Relaxed structures: LaNdO3

Films of LaNdO3 with (11-20) faces were cut to different thicknesses. Each has the bulk's composition, and bare surfaces. The in-plane lattice was held at the bulk's, and all atoms relaxed.

The (11-20) surface of LaNdO3 (P3m1), 3.8 Å film, spin-polarized, relaxed in LDA (VASP):
10
Lattice="5.9236 0 0 0 6.5903 0 0 0 14.9025" pbc="T T F"
O 3.787 3.327 6.393
La 1.477 3.259 6.566
O 2.193 5.502 6.552
Nd 4.429 5.545 6.765
O 5.886 1.04 6.948
O 5.886 4.335 7.955
Nd 4.429 2.249 8.138
La 1.477 6.554 8.337
O 2.193 2.207 8.351
O 3.787 0.032 8.509
